Crystal record: LuCu6O8 (Fm-3m)

The starting structure is a calculated one, made by putting other elements into a structure from the Materials Project or the Crystallography Open Database and relaxing it with the learned potential PET-OMat.

How was it computed?
Our DFT code relaxed the cell in r2SCAN, with our DFT code's soft PAW datasets, plane waves to 500 eV, Gaussian smearing of 0.1 eV. A copy was also relaxed with PBEsol (our DFT code) and the machine-learned potential SevenNet-0.

Computing times, on virtual CPUs of a shared AMD EPYC server
Method | k-points | One run
r2SCAN (our DFT code) | 7×7×7 | 52 s on 1 CPU
r2SCAN (VASP) | 7×7×7 | not given
PBEsol (our DFT code) | 7×7×7 | 32 s on 1 CPU
r2SCAN-L (VASP) | 7×7×7 | not given
SCAN (VASP) | 7×7×7 | not given
HSE06 (our DFT code) | 7×7×7 | 34 s on 16 CPUs
SevenNet-0 | n/a | under 1 s on 1 CPU
PBEsol+DMFT (w2dynamics) | 6×6×6 | not given
One run is the wall time to compute the 15-atom cell from scratch, at fixed geometry with those k-points, plus any analysis of its bands, orbitals and charges, which differs between methods. DMFT's k-points and times are for primitive cells, which can have fewer atoms, and one run covers its bands and all the iterations of its loop.

The density of states is a broadened average over interpolated bands, and can be 20% or more from the value at the Fermi level itself. The k-mesh alone can make changes of about 3% in the density of states, so its trend here is hardly resolved.

Where are the atoms?
The crystal is cubic (Fm-3m). Its primitive cell in POSCAR format:
LuCu6O8
1.0
0 4.5868 4.5868
4.5868 0 4.5868
4.5868 4.5868 0
O Cu Lu
8 6 1
Direct
0.1437 0.1437 0.1437
0.8563 0.8563 0.8563
0.431 0.8563 0.8563
0.569 0.1437 0.1437
0.1437 0.1437 0.569
0.8563 0.8563 0.431
0.8563 0.431 0.8563
0.1437 0.569 0.1437
0.5 0 0
0.5 0 0.5
0 0.5 0.5
0 0.5 0
0.5 0.5 0
0 0 0.5
0 0 0

What is known of its stability?
At 0 K, PBEsol finds no imaginary vibration at the zone centre.

What does the calculation predict?
Formation energy (eV/atom): r2SCAN gives −1.227, PBEsol gives −1.099, SevenNet-0 gives −1.129
Bulk modulus (GPa): PBEsol gives 146, SevenNet-0 gives 130
Density of states within 0.4 eV of E_F (states/eV per atom): r2SCAN gives 0.43, PBEsol gives 0.45
Shear modulus (GPa): PBEsol gives 40, SevenNet-0 gives 37